Relaxed structures: Mn6ZnSnC2

A uniaxial stress strained Mn6ZnSnC2 along [100]. Positive strain is tensile. The atoms and the rest of the lattice relaxed, so that the only stress is the imposed one.

Mn6ZnSnC2 (P4/mmm), spin-polarized, relaxed in PBEsol (GPAW):
{"group": "P4/mmm", "cell": {"a": 3.817, "c": 7.638}, "sites": [["C", "2h", 0.5, 0.5, 0.2515], ["Mn", "1c", 0.5, 0.5, 0], ["Mn", "1d", 0.5, 0.5, 0.5], ["Mn", "4i", 0, 0.5, 0.2542], ["Sn", "1a", 0, 0, 0], ["Zn", "1b", 0, 0, 0.5]]}

Mn6ZnSnC2 (P4/mmm), +1.2% uniaxial strain along [100], spin-polarized, relaxed in PBEsol (GPAW):
{"group": "Pmmm", "cell": {"a": 3.807, "b": 3.863, "c": 7.62}, "sites": [["C", "2t", 0.5, 0.5, 0.2516], ["Mn", "1f", 0.5, 0.5, 0], ["Mn", "1h", 0.5, 0.5, 0.5], ["Mn", "2r", 0, 0.5, 0.2539], ["Mn", "2s", 0.5, 0, 0.2547], ["Sn", "1a", 0, 0, 0], ["Zn", "1c", 0, 0, 0.5]]}

Mn6ZnSnC2 (P4/mmm), +2.4% uniaxial strain along [100], spin-polarized, relaxed in PBEsol (GPAW):
{"group": "Pmmm", "cell": {"a": 3.797, "b": 3.909, "c": 7.603}, "sites": [["C", "2t", 0.5, 0.5, 0.2517], ["Mn", "1f", 0.5, 0.5, 0], ["Mn", "1h", 0.5, 0.5, 0.5], ["Mn", "2r", 0, 0.5, 0.2534], ["Mn", "2s", 0.5, 0, 0.2555], ["Sn", "1a", 0, 0, 0], ["Zn", "1c", 0, 0, 0.5]]}

Mn6ZnSnC2 (P4/mmm), +3.6% uniaxial strain along [100], spin-polarized, relaxed in PBEsol (GPAW):
{"group": "Pmmm", "cell": {"a": 3.789, "b": 3.954, "c": 7.588}, "sites": [["C", "2t", 0.5, 0.5, 0.2518], ["Mn", "1f", 0.5, 0.5, 0], ["Mn", "1h", 0.5, 0.5, 0.5], ["Mn", "2r", 0, 0.5, 0.2528], ["Mn", "2s", 0.5, 0, 0.2565], ["Sn", "1a", 0, 0, 0], ["Zn", "1c", 0, 0, 0.5]]}

Mn6ZnSnC2 (P4/mmm), +3.6% uniaxial strain along [100], other dimensions held, spin-polarized, relaxed in PBEsol (GPAW):
{"group": "Pmmm", "cell": {"a": 3.817, "b": 3.954, "c": 7.637}, "sites": [["C", "2t", 0.5, 0.5, 0.2514], ["Mn", "1f", 0.5, 0.5, 0], ["Mn", "1h", 0.5, 0.5, 0.5], ["Mn", "2r", 0, 0.5, 0.2522], ["Mn", "2s", 0.5, 0, 0.2552], ["Sn", "1a", 0, 0, 0], ["Zn", "1c", 0, 0, 0.5]]}
